Relaxed structures from a DFT study of La on Ge's site in GeSe (Pnma)

They can include metastable forms and reference structures, such as a clean host or a free molecule. Learned potentials proposed many of the starting structures, and made any amorphous part.

A periodic cell (Ge23LaSe24, charge +1), relaxed in r2SCAN+rVV10:
48
Lattice="0 -3.7969 -9.0978 0 -11.3908 0 -10.9665 0 -4.5489" pbc="T T T"
Ge -9.621 -6.671 -13.044
Se -9.324 -12.24 -11.448
Se -9.216 -8.524 -11.392
Se -9.391 -4.8 -11.342
Ge -6.884 -12.271 -10.843
Ge -6.727 -8.493 -10.795
Ge -6.882 -4.685 -10.834
Ge -1.526 -12.243 -9.601
Ge -1.497 -4.874 -9.608
Ge -1.363 -8.567 -9.532
Se -7.199 -2.784 -9.162
Se -7.126 -10.391 -9.112
Se -7.047 -6.585 -9.12
Se -3.891 -12.385 -8.987
Se -3.851 -8.591 -9.002
Se -3.871 -4.801 -9.009
Ge -9.547 -6.551 -8.703
Ge -9.59 -10.415 -8.585
Ge -9.651 -2.846 -8.57
Ge -4.172 -10.476 -7.292
Ge -4.192 -6.726 -7.315
Ge -4.088 -2.912 -7.29
Se -9.223 -12.303 -6.87
Se -9.331 -8.51 -6.866
Se -9.293 -4.731 -6.929
Se -1.654 -10.446 -6.784
Se -1.67 -6.686 -6.777
Se -1.552 -2.859 -6.831
Ge -6.815 -8.526 -6.255
Ge -6.817 -4.673 -6.278
Ge -6.72 -12.294 -6.23
Ge -1.197 -12.319 -5.127
Ge -1.293 -8.559 -5.082
Ge -1.216 -4.787 -5.144
Se -7.106 -10.422 -4.6
Se -7.106 -6.586 -4.609
Se -7.149 -2.809 -4.565
Se -3.709 -12.397 -4.543
La -10.088 -10.439 -4.469
Se -3.771 -8.599 -4.509
Se -3.709 -4.783 -4.524
Ge -9.567 -6.57 -4.002
Ge -4.161 -10.517 -2.873
Ge -4.195 -6.681 -2.87
Ge -4.147 -2.903 -2.876
Se -1.714 -6.633 -2.166
Se -1.676 -2.898 -2.164
Se -1.652 -10.473 -2.136

A periodic cell (Ge47LaSe48, charge +1), relaxed in r2SCAN+rVV10:
96
Lattice="-10.9665 0 9.0978 10.9665 0 9.0978 0 11.3908 9.0978" pbc="T T T"
Se -1.557 0.955 2.241
Ge -1.283 2.895 3.96
Se 3.87 0.961 4.453
Ge 1.382 0.96 5.026
Ge 1.388 4.76 5.041
Ge -4.092 0.953 6.229
Se 1.625 2.853 6.741
Se -1.607 0.955 6.825
Se -1.609 4.744 6.835
Se 1.643 6.649 6.782
Ge 4.107 2.856 7.314
Ge -1.329 2.841 8.531
Ge -1.334 6.602 8.569
Se 3.866 0.961 9.025
Se 3.868 4.738 9.035
Se -7.08 0.962 9.105
Se -3.832 2.845 9.108
Se 7.064 2.88 9.133
Se -3.843 6.622 9.119
La -10.088 0.959 9.193
Ge 1.375 0.961 9.621
Ge 1.376 4.727 9.64
Ge 1.385 8.489 9.679
Ge -4.129 0.956 10.812
Ge 6.884 0.955 10.829
Ge -4.13 4.724 10.817
Ge 6.827 4.812 10.846
Ge -4.133 8.488 10.84
Se 1.648 2.838 11.339
Se -9.384 2.95 11.349
Se -1.614 0.957 11.393
Se -1.619 4.727 11.388
Se 1.652 6.588 11.366
Se -1.616 8.52 11.362
Se 1.584 10.372 11.351
Ge -6.897 2.877 11.847
Ge 4.142 2.858 11.915
Ge 4.155 6.632 11.938
Ge -6.81 6.687 11.936
Ge 4.073 10.438 11.852
Ge -1.34 2.839 13.096
Ge -1.326 6.627 13.067
Ge -1.281 10.407 13.056
Se 3.911 0.958 13.619
Se 7.17 2.847 13.625
Se 3.865 4.728 13.64
Se -7.077 4.767 13.6
Se 3.89 8.548 13.607
Se -7.101 8.583 13.642
Se -3.796 10.452 13.622
Se -3.845 2.849 13.67
Se -3.83 6.649 13.655
Se 7.135 6.659 13.662
Ge 1.385 8.555 14.138
Ge 1.426 0.959 14.171
Ge 1.362 4.795 14.193
Ge -4.17 0.953 15.343
Ge 6.864 4.737 15.342
Ge -4.159 4.761 15.347
Ge -4.101 8.563 15.341
Ge 6.811 8.544 15.356
Se 1.625 10.46 15.839
Se 1.697 2.841 15.905
Se 1.641 6.67 15.877
Se -1.607 8.556 15.934
Se -1.608 0.957 15.998
Se -1.633 4.776 15.96
Se 9.341 8.525 15.958
Ge 4.141 6.654 16.449
Ge 4.106 10.458 16.408
Ge 4.235 2.847 16.546
Ge -6.823 6.654 16.453
Ge -6.729 10.467 16.548
Ge -1.504 2.964 17.64
Ge 9.463 10.337 17.639
Ge -1.333 10.458 17.63
Ge -1.344 6.698 17.668
Se 3.871 8.573 18.126
Se 3.889 4.789 18.194
Se -3.849 6.68 18.222
Se -7.079 8.521 18.193
Se 7.065 10.425 18.231
Se -3.837 10.459 18.207
Ge 1.378 8.589 18.731
Ge 1.383 4.834 18.769
Ge -4.131 8.581 19.918
Se 1.65 10.474 20.433
Se -1.62 4.781 20.461
Se 1.654 6.729 20.459
Se -1.619 8.571 20.488
Ge 4.143 10.449 21.011
Ge -1.33 6.67 22.168
Ge -1.339 10.463 22.192
Se -3.846 10.45 22.769
Ge 1.36 8.52 23.292
Se 1.697 10.47 25.006

A periodic cell (Ge23LaSe24, charge +1), relaxed in HSE06:
48
Lattice="0 -3.7969 -9.0978 0 -11.3908 0 -10.9665 0 -4.5489" pbc="T T T"
Ge -9.618 -6.67 -13.037
Se -9.335 -12.228 -11.435
Se -9.213 -8.52 -11.383
Se -9.406 -4.8 -11.331
Ge -6.897 -12.263 -10.836
Ge -6.737 -8.487 -10.785
Ge -6.903 -4.686 -10.817
Ge -1.518 -12.255 -9.613
Ge -1.491 -4.868 -9.62
Ge -1.364 -8.572 -9.536
Se -7.21 -2.776 -9.154
Se -7.128 -10.384 -9.105
Se -7.042 -6.584 -9.108
Se -3.877 -12.384 -9.001
Se -3.845 -8.598 -9.002
Se -3.859 -4.809 -9.021
Ge -9.536 -6.556 -8.682
Ge -9.583 -10.403 -8.574
Ge -9.648 -2.841 -8.557
Ge -4.167 -10.481 -7.299
Ge -4.182 -6.73 -7.321
Ge -4.077 -2.915 -7.314
Se -9.215 -12.29 -6.867
Se -9.334 -8.507 -6.85
Se -9.286 -4.728 -6.922
Se -1.662 -10.447 -6.793
Se -1.67 -6.685 -6.787
Se -1.552 -2.865 -6.838
Ge -6.821 -4.67 -6.265
Ge -6.724 -12.296 -6.228
Ge -6.821 -8.526 -6.243
Ge -1.223 -4.792 -5.153
Ge -1.215 -12.322 -5.144
Ge -1.3 -8.562 -5.098
Se -3.714 -12.408 -4.56
Se -7.101 -10.43 -4.594
Se -7.111 -6.586 -4.601
Se -7.156 -2.802 -4.557
La -10.062 -10.437 -4.465
Se -3.769 -8.596 -4.516
Se -3.703 -4.786 -4.534
Ge -9.566 -6.561 -3.992
Ge -4.156 -10.524 -2.891
Ge -4.19 -6.68 -2.881
Ge -4.142 -2.907 -2.885
Se -1.724 -6.647 -2.166
Se -1.678 -2.898 -2.163
Se -1.652 -10.471 -2.143

A periodic cell (Ge23LaSe24, net moment 1 μB), relaxed in HSE06:
48
Lattice="0 -3.7969 -9.0978 0 -11.3908 0 -10.9665 0 -4.5489" pbc="T T T"
Ge -9.621 -6.66 -13.035
Se -9.346 -12.218 -11.446
Se -9.221 -8.504 -11.388
Se -9.395 -4.789 -11.303
Ge -6.898 -12.257 -10.836
Ge -6.717 -8.467 -10.815
Ge -6.887 -4.705 -10.807
Ge -1.524 -12.252 -9.604
Ge -1.496 -4.871 -9.621
Ge -1.357 -8.595 -9.498
Se -7.134 -10.371 -9.125
Se -7.035 -6.588 -9.083
Se -7.194 -2.773 -9.143
Se -3.89 -12.395 -9.004
Se -3.863 -8.598 -9.001
Se -3.857 -4.807 -9
Ge -9.554 -6.534 -8.698
Ge -9.597 -10.398 -8.579
Ge -9.639 -2.854 -8.557
Ge -4.186 -10.474 -7.286
Ge -4.195 -6.739 -7.299
Ge -4.065 -2.904 -7.294
Se -9.225 -12.284 -6.862
Se -9.358 -8.5 -6.855
Se -9.274 -4.718 -6.902
Se -1.666 -10.457 -6.836
Se -1.653 -6.698 -6.786
Se -1.53 -2.881 -6.834
Ge -6.829 -8.515 -6.261
Ge -6.793 -4.686 -6.279
Ge -6.733 -12.313 -6.218
Ge -1.198 -12.312 -5.165
Ge -1.277 -8.568 -5.107
Ge -1.186 -4.814 -5.134
Se -3.7 -12.407 -4.581
Se -7.116 -10.423 -4.606
Se -3.773 -8.592 -4.554
Se -7.12 -6.584 -4.601
La -10.089 -10.429 -4.463
Se -3.691 -4.79 -4.519
Se -7.134 -2.812 -4.54
Ge -9.596 -6.549 -4.004
Ge -4.146 -10.505 -2.917
Ge -4.226 -6.681 -2.866
Ge -4.136 -2.9 -2.887
Se -1.655 -10.494 -2.168
Se -1.74 -6.65 -2.162
Se -1.67 -2.919 -2.138

A periodic cell (Ge23LaSe24, charge +1), relaxed in DD-RSH-CAM:
48
Lattice="0 -3.7969 -9.0978 0 -11.3908 0 -10.9665 0 -4.5489" pbc="T T T"
Ge -9.628 -6.668 -13.037
Se -9.331 -12.23 -11.429
Se -9.21 -8.521 -11.382
Se -9.407 -4.799 -11.323
Ge -6.885 -12.262 -10.835
Ge -6.724 -8.486 -10.787
Ge -6.892 -4.684 -10.817
Ge -1.518 -12.248 -9.61
Ge -1.49 -4.874 -9.616
Ge -1.355 -8.572 -9.534
Se -7.212 -2.776 -9.15
Se -7.127 -10.382 -9.103
Se -7.039 -6.582 -9.107
Se -3.884 -12.384 -9.002
Se -3.846 -8.601 -9.004
Se -3.865 -4.812 -9.024
Ge -9.545 -6.556 -8.686
Ge -9.592 -10.402 -8.577
Ge -9.66 -2.84 -8.556
Ge -4.178 -10.482 -7.296
Ge -4.195 -6.733 -7.319
Ge -4.087 -2.917 -7.311
Se -9.21 -12.289 -6.866
Se -9.334 -8.504 -6.85
Se -9.288 -4.729 -6.919
Se -1.661 -10.447 -6.797
Se -1.672 -6.685 -6.792
Se -1.552 -2.865 -6.839
Ge -6.813 -4.669 -6.266
Ge -6.709 -12.296 -6.231
Ge -6.811 -8.523 -6.246
Ge -1.211 -4.793 -5.153
Ge -1.201 -12.321 -5.143
Ge -1.289 -8.561 -5.099
Se -3.713 -12.409 -4.564
Se -7.096 -10.429 -4.595
Se -7.11 -6.586 -4.597
Se -7.157 -2.799 -4.554
La -10.066 -10.438 -4.46
Se -3.768 -8.597 -4.517
Se -3.702 -4.787 -4.539
Ge -9.574 -6.564 -3.993
Ge -4.167 -10.526 -2.889
Ge -4.203 -6.68 -2.882
Ge -4.153 -2.909 -2.886
Se -1.727 -6.644 -2.17
Se -1.678 -2.9 -2.167
Se -1.652 -10.471 -2.142

A periodic cell (Ge23LaSe24, net moment 1 μB), relaxed in DD-RSH-CAM:
48
Lattice="0 -3.7969 -9.0978 0 -11.3908 0 -10.9665 0 -4.5489" pbc="T T T"
Ge -9.629 -6.657 -13.036
Se -9.343 -12.221 -11.44
Se -9.218 -8.503 -11.386
Se -9.395 -4.787 -11.297
Ge -6.886 -12.257 -10.834
Ge -6.704 -8.463 -10.816
Ge -6.875 -4.702 -10.807
Ge -1.524 -12.249 -9.601
Ge -1.494 -4.876 -9.616
Ge -1.35 -8.597 -9.498
Se -7.135 -10.368 -9.124
Se -7.03 -6.585 -9.08
Se -7.195 -2.772 -9.139
Se -3.898 -12.395 -9.007
Se -3.866 -8.601 -9.003
Se -3.862 -4.808 -9.002
Ge -9.56 -6.533 -8.7
Ge -9.607 -10.397 -8.581
Ge -9.65 -2.852 -8.557
Ge -4.198 -10.478 -7.282
Ge -4.208 -6.742 -7.299
Ge -4.076 -2.904 -7.289
Se -9.22 -12.282 -6.862
Se -9.36 -8.496 -6.855
Se -9.276 -4.718 -6.9
Se -1.666 -10.459 -6.84
Se -1.653 -6.698 -6.792
Se -1.53 -2.882 -6.834
Ge -6.82 -8.511 -6.264
Ge -6.786 -4.684 -6.281
Ge -6.718 -12.312 -6.222
Ge -1.183 -12.313 -5.163
Ge -1.267 -8.569 -5.109
Ge -1.173 -4.815 -5.134
Se -3.699 -12.41 -4.586
Se -7.112 -10.421 -4.608
Se -3.773 -8.594 -4.557
Se -7.117 -6.583 -4.596
La -10.094 -10.43 -4.459
Se -3.689 -4.792 -4.524
Se -7.132 -2.809 -4.537
Ge -9.601 -6.551 -4.002
Ge -4.158 -10.507 -2.917
Ge -4.237 -6.683 -2.867
Ge -4.146 -2.902 -2.889
Se -1.657 -10.496 -2.168
Se -1.743 -6.65 -2.165
Se -1.671 -2.92 -2.14
